Relaxed structures: Nb2CrRu

In Nb2CrRu, every Ru atom was replaced by Mn or Cu. Each began in the structure of Nb2CrRu, and the atoms and the lattice relaxed within its symmetry.

Nb2CrRu (Fm-3m), relaxed in r2SCAN-L (VASP):
{"group": "Fm-3m", "cell": {"a": 6.263}, "sites": [["Cr", "4a", 0, 0, 0], ["Nb", "8c", 0.25, 0.25, 0.25], ["Ru", "4b", 0, 0, 0.5]]}

Nb2CrRu (Fm-3m), relaxed in vdW-DF-C09 (SIESTA):
{"group": "Fm-3m", "cell": {"a": 6.215}, "sites": [["Cr", "4a", 0, 0, 0], ["Nb", "8c", 0.25, 0.25, 0.25], ["Ru", "4b", 0, 0, 0.5]]}

Nb2CrMn (Fm-3m), relaxed in LDA (ABINIT):
{"group": "Fm-3m", "cell": {"a": 6.042}, "sites": [["Cr", "4a", 0, 0, 0], ["Mn", "4b", 0, 0, 0.5], ["Nb", "8c", 0.25, 0.25, 0.25]]}

Nb2CrMn (Fm-3m), relaxed in r2SCAN-L (VASP):
{"group": "Fm-3m", "cell": {"a": 6.145}, "sites": [["Cr", "4a", 0, 0, 0], ["Mn", "4b", 0, 0, 0.5], ["Nb", "8c", 0.25, 0.25, 0.25]]}

Nb2CrMn (Fm-3m), relaxed in vdW-DF-C09 (SIESTA):
{"group": "Fm-3m", "cell": {"a": 6.101}, "sites": [["Cr", "4a", 0, 0, 0], ["Mn", "4b", 0, 0, 0.5], ["Nb", "8c", 0.25, 0.25, 0.25]]}

Nb2CrCu (Fm-3m), relaxed in PBEsol (VASP):
{"group": "Fm-3m", "cell": {"a": 6.157}, "sites": [["Cr", "4a", 0, 0, 0], ["Cu", "4b", 0, 0, 0.5], ["Nb", "8c", 0.25, 0.25, 0.25]]}

Nb2CrCu (Fm-3m), relaxed in LDA (ABINIT):
{"group": "Fm-3m", "cell": {"a": 6.11}, "sites": [["Cr", "4a", 0, 0, 0], ["Cu", "4b", 0, 0, 0.5], ["Nb", "8c", 0.25, 0.25, 0.25]]}

Nb2CrCu (Fm-3m), relaxed in r2SCAN-L (VASP):
{"group": "Fm-3m", "cell": {"a": 6.218}, "sites": [["Cr", "4a", 0, 0, 0], ["Cu", "4b", 0, 0, 0.5], ["Nb", "8c", 0.25, 0.25, 0.25]]}

Nb2CrCu (Fm-3m), relaxed in vdW-DF-C09 (SIESTA):
{"group": "Fm-3m", "cell": {"a": 6.164}, "sites": [["Cr", "4a", 0, 0, 0], ["Cu", "4b", 0, 0, 0.5], ["Nb", "8c", 0.25, 0.25, 0.25]]}

Nb2CrMn (Fm-3m), held on the lattice of Nb2CrRu, spin-polarized, relaxed in r2SCAN (VASP):
{"group": "Fm-3m", "cell": {"a": 6.248}, "sites": [["Cr", "4a", 0, 0, 0], ["Mn", "4b", 0, 0, 0.5], ["Nb", "8c", 0.25, 0.25, 0.25]]}

Nb2CrMn (Fm-3m), held on the lattice of Nb2CrRu, spin-polarized, relaxed in PBEsol (VASP):
{"group": "Fm-3m", "cell": {"a": 6.2}, "sites": [["Cr", "4a", 0, 0, 0], ["Mn", "4b", 0, 0, 0.5], ["Nb", "8c", 0.25, 0.25, 0.25]]}

Nb2CrMn (Fm-3m), held on the lattice of Nb2CrRu, spin-polarized, relaxed in LDA (ABINIT):
{"group": "Fm-3m", "cell": {"a": 6.162}, "sites": [["Cr", "4a", 0, 0, 0], ["Mn", "4b", 0, 0, 0.5], ["Nb", "8c", 0.25, 0.25, 0.25]]}

Nb2CrMn (Fm-3m), held on the lattice of Nb2CrRu, spin-polarized, relaxed in r2SCAN-L (VASP):
{"group": "Fm-3m", "cell": {"a": 6.263}, "sites": [["Cr", "4a", 0, 0, 0], ["Mn", "4b", 0, 0, 0.5], ["Nb", "8c", 0.25, 0.25, 0.25]]}

Nb2CrMn (Fm-3m), held on the lattice of Nb2CrRu, spin-polarized, relaxed in vdW-DF-C09 (SIESTA):
{"group": "Fm-3m", "cell": {"a": 6.215}, "sites": [["Cr", "4a", 0, 0, 0], ["Mn", "4b", 0, 0, 0.5], ["Nb", "8c", 0.25, 0.25, 0.25]]}
